Crystal record: TaTiWMo5 (I4mm)

TaTiWMo5 was built from TaNb2Mo5 (I4/mmm) by replacing 50% of the Nb by Ti in an ordered pattern, then replacing Nb by W.

Our DFT code relaxed the cell in r2SCAN, with our DFT code's soft PAW datasets, plane waves to 500 eV, Gaussian smearing of 0.1 eV. A copy was also relaxed with the hybrid HSE06 (our DFT code) and the machine-learned potential PET-OMat-S.

Computing times, on virtual CPUs of a shared AMD EPYC server
Method | k-points | One run
r2SCAN (our DFT code) | 8×8×8 | 67 s on 1 CPU
r2SCAN (VASP) | 8×8×8 | not given
r2SCAN+SOC (our DFT code) | 8×8×8 | 2.8 min on 4 CPUs
HSE06 (our DFT code) | 7×7×7 | 54 s on 6 CPUs
PET-OMat-S | n/a | under 1 s on 1 CPU
One run is the wall time to compute the 8-atom cell from scratch, at fixed geometry with those k-points, plus any analysis of its bands, orbitals and charges, which differs between methods.

HSE06 tends to make a metal's bands too wide and its moments too large, so a GGA is often nearer to measurement. The density of states is a broadened average over interpolated bands, and can be 20% or more from the value at the Fermi level itself.

The crystal is tetragonal (I4mm). Its primitive cell in JSON:
{"lattice_angstrom": [[0.0, 4.4804, 0.0], [-4.4804, 0.0, 0.0], [-2.2402, -2.2402, 6.3289]], "species": ["Ti", "W", "Mo", "Mo", "Mo", "Mo", "Mo", "Ta"], "fractional": [[0.2488, 0.7512, 0.4976], [0.751, 0.249, 0.502], [0.4984, 0.5016, 0.9968], [0.6256, 0.8744, 0.2512], [0.3745, 0.1255, 0.7491], [0.1256, 0.3744, 0.2512], [0.8745, 0.6255, 0.7491], [0.0016, 0.9984, 0.0032]]}

Property | Method and value
Formation energy (eV/atom) | r2SCAN gives −0.132, HSE06 gives −0.123, PET-OMat-S gives −0.124
Volume per atom (Å³) | r2SCAN gives 15.88, HSE06 gives 15.69, PET-OMat-S gives 16.06
Bulk modulus (GPa) | PET-OMat-S gives 231
Density of states at E_F (states/eV per atom) | r2SCAN gives 0.52, HSE06 gives 0.45

It has no band gap in r2SCAN. It has none in HSE06 either.

At 0 K, PET-OMat-S finds no imaginary vibration in a supercell of 32 atoms.